HfMoSi4C6 (Pmm2)

HfMoSi4C6 was derived from ZrMoSi4C6 (Pmm2; itself made from SiC by substitution) by replacing Zr by Hf.

How was it computed?
We optimised the atoms and lattice with plane-wave r2SCAN in our DFT code, keeping the symmetry. For comparison we relaxed it with the hybrid HSE06 (our DFT code) and PBEsol (our DFT code).

Computing times, on virtual CPUs of a shared AMD EPYC server
Method | k-points | One run
r2SCAN (our DFT code) | 10×10×2 | 87 s on 1 CPU
PBEsol (our DFT code) | 10×10×2 | 53 s on 1 CPU
SCAN (VASP) | 10×10×2 | not given
MS1 (VASP) | 10×10×2 | not given
HSE06 (our DFT code) | 10×10×2 | 80 s on 4 CPUs
HSE12s (our DFT code) | 10×10×2 | 77 s on 4 CPUs
PBEsol+DMFT (w2dynamics) | 12×12×2 | not given
One run is the wall time to compute the 12-atom cell from scratch, at fixed geometry with those k-points, plus any analysis of its bands, orbitals and charges, which differs between methods. DMFT's k-points and times are for primitive cells, which can have fewer atoms, and one run covers its bands and all the iterations of its loop.

The formation energy's elemental references include diamond-cubic C. HSE06 tends to make a metal's bands too wide and its moments too large, so a GGA is often nearer to measurement. The density of states is a broadened average over interpolated bands, and can be 20% or more from the value at the Fermi level itself.

Where are the atoms?
data_HfMoSi4C6
_symmetry_space_group_name_H-M 'Pmm2'
_symmetry_Int_Tables_number 25
_cell_length_a 3.158
_cell_length_b 3.178
_cell_length_c 13.879
_cell_angle_alpha 90
_cell_angle_beta 90
_cell_angle_gamma 90
loop_
_atom_site_label
_atom_site_fract_x
_atom_site_fract_y
_atom_site_fract_z
C1 0 0 0.9851
C2 0.5 0.5 0.8313
C3 0 0 0.6775
C4 0.5 0.5 0.5238
C5 0 0 0.3467
C6 0.5 0.5 0.1387
Si1 0 0.5 0.7549
Si2 0.5 0 0.5994
Si3 0 0.5 0.0636
Si4 0.5 0 0.9086
Hf1 0.5 0 0.241
Mo1 0 0.5 0.4293

What does the calculation predict?
Property | r2SCAN | HSE06 | PBEsol
Formation energy (eV/atom) | −0.111 | −0.026 | −0.022
Volume per atom (Å³) | 11.61 | 11.53 | 11.53
Bulk modulus (GPa) | n/a | n/a | 210
Density of states within 0.4 eV of E_F (states/eV per atom) | 0.18 | 0.12 | 0.18
Shear modulus (GPa) | n/a | n/a | 73

It has no band gap in r2SCAN. It has none in HSE06 or HSE12s either. Dynamical mean-field theory (PBEsol+DMFT in w2dynamics; U = 3.2 eV and J = 0.53 eV on Mo d) describes the paramagnet at 600 K. Such results depend on U and J. The paramagnet is a Fermi liquid. It has a mass enhancement of 1.1 and no large unscreened d moment.

What is known of its stability?
At 0 K, r2SCAN finds no imaginary vibration at the zone centre, though the machine-learned potential MACE-MPA-0 finds it unstable, with imaginary vibration at the zone centre (down to 33i cm⁻¹).